Relaxed structures: GeSiCSn

In GeSiCSn, every Ge atom was replaced by Zr, Hf or Pb. Each began in the structure of GeSiCSn, and the atoms and the lattice relaxed within its symmetry.

PbSiCSn (P3m1), unstable to distortion according to a learned potential, relaxed in PBE (VASP):
{"group": "P3m1", "cell": {"a": 3.494, "c": 8.593}, "sites": [["C", "1a", 0, 0, 0.3418], ["Pb", "1c", "2/3", "1/3", 0.8255], ["Si", "1a", 0, 0, 0.1329], ["Sn", "1c", "2/3", "1/3", 0.4497]]}

ZrSiCSn (P3m1), held on the lattice of GeSiCSn, relaxed in PBE (VASP):
{"group": "P3m1", "cell": {"a": 3.748, "c": 6.237}, "sites": [["C", "1a", 0, 0, 0.7217], ["Si", "1a", 0, 0, 0.0259], ["Sn", "1c", "2/3", "1/3", 0.2586], ["Zr", "1c", "2/3", "1/3", 0.7438]]}
